Trigonal NbSnS2Se2 from first principles

The starting structure is that of SnS2 (P6_3mc), with 1/2 of the S replaced by Se and 1/2 of the Sn replaced by Nb in one ordered arrangement.

rev-vdW-DF2: plane-wave DFT (VASP), gave the structure

Computing times, on virtual CPUs of a shared server
Method | k-points | One run
rev-vdW-DF2 (VASP) | 11×11×3 | 2.4 min on 2 CPUs
r2SCAN+rVV10 (VASP) | 11×11×3 | 5 min on 4 CPUs
One run is the wall time to compute the 6-atom cell from scratch, at fixed geometry with those k-points, plus any analysis of its bands, orbitals and charges, which differs between methods.

The density of states is a broadened average over interpolated bands, and can be 20% or more from the value at the Fermi level itself. The formation energy's elemental references include the S8 molecule.

Formation energy (eV/atom): rev-vdW-DF2 gives −0.658
Volume per atom (Å³): rev-vdW-DF2 gives 22.76
Density of states at E_F (states/eV per atom): rev-vdW-DF2 gives 0.42

It has no band gap in rev-vdW-DF2, and the states at the Fermi level are mainly Nb d.

The crystal is trigonal (P3m1). Its primitive cell in extended XYZ format, in Å:
6
Lattice="-3.5971 0 0 1.7986 -3.1152 0 0 0 12.1888" pbc="T T T"
S 0 0 12.153
S 0 0 6.15
Se -1.799 -1.038 2.95
Se 0 -2.077 9.098
Nb -1.799 -1.038 10.734
Sn 0 -2.077 4.623